Relaxed structures: SrCaMg4

Films of SrCaMg4 with (10-10) faces were cut to different thicknesses. Each has the bulk's composition, and bare surfaces. The in-plane lattice was held at the bulk's, and all atoms relaxed.

The (10-10) surface of SrCaMg4 (P63mc), 5.5 Å film, relaxed in PBEsol (VASP):
12
Lattice="6.3094 0 0 0 10.0953 0 0 0 16.6964" pbc="T T F"
Sr 0 0.526 6.378
Mg 3.155 2.63 6.455
Ca 0 4.506 6.735
Mg 1.517 7.529 7.648
Mg 4.792 7.529 7.648
Mg 3.155 10.088 8.26
Mg 3.155 5.041 8.437
Mg 1.517 2.482 9.048
Mg 4.792 2.482 9.048
Ca 0 9.554 9.962
Mg 3.155 7.678 10.242
Sr 0 5.574 10.319

The (10-10) surface of SrCaMg4 (P63mc), 11.0 Å film, relaxed in PBEsol (VASP):
24
Lattice="6.3094 0 0 0 10.0953 0 0 0 22.1826" pbc="T T F"
Sr 0 0.573 6.492
Mg 3.155 2.59 6.545
Ca 0 4.47 6.713
Mg 1.562 7.549 7.547
Mg 4.748 7.549 7.547
Mg 3.155 10.075 8.334
Mg 3.155 5.049 8.407
Mg 1.545 2.514 9.236
Mg 4.765 2.514 9.236
Sr 0 5.677 10.25
Ca 0 9.492 10.166
Mg 3.155 7.568 10.26
Sr 3.155 0.629 11.933
Mg 0 2.52 11.923
Ca 3.155 4.444 12.017
Mg 1.61 7.562 12.947
Mg 4.699 7.562 12.947
Mg 0 0.002 13.775
Mg 0 5.027 13.849
Mg 1.593 2.501 14.636
Mg 4.716 2.501 14.636
Ca 3.155 9.518 15.47
Mg 0 7.637 15.638
Sr 3.155 5.62 15.69

The (10-10) surface of SrCaMg4 (P63mc), 16.5 Å film, relaxed in PBEsol (VASP):
36
Lattice="6.3094 0 0 0 10.0953 0 0 0 27.6687" pbc="T T F"
Sr 0 0.575 6.461
Mg 3.155 2.589 6.519
Ca 0 4.456 6.677
Mg 1.554 7.551 7.54
Mg 4.755 7.551 7.54
Mg 3.155 10.079 8.346
Mg 3.155 5.044 8.402
Mg 1.544 2.514 9.249
Mg 4.765 2.514 9.249
Sr 0 5.671 10.216
Ca 0 9.5 10.154
Mg 3.155 7.569 10.252
Sr 3.155 0.634 11.985
Mg 0 2.523 11.971
Ca 3.155 4.43 11.999
Mg 1.588 7.572 12.928
Mg 4.721 7.572 12.928
Mg 0 5.038 13.847
Mg 0 10.085 13.822
Mg 1.588 2.524 14.74
Mg 4.721 2.524 14.74
Sr 3.155 5.682 15.684
Mg 0 7.571 15.698
Ca 3.155 9.477 15.67
Mg 3.155 2.521 17.417
Sr 0 0.623 17.453
Ca 0 4.452 17.515
Mg 1.544 7.561 18.419
Mg 4.765 7.561 18.419
Mg 3.155 5.032 19.322
Mg 3.155 10.092 19.267
Mg 1.554 2.503 20.129
Mg 4.755 2.503 20.129
Ca 0 9.504 20.992
Mg 3.155 7.637 21.15
Sr 0 5.623 21.208
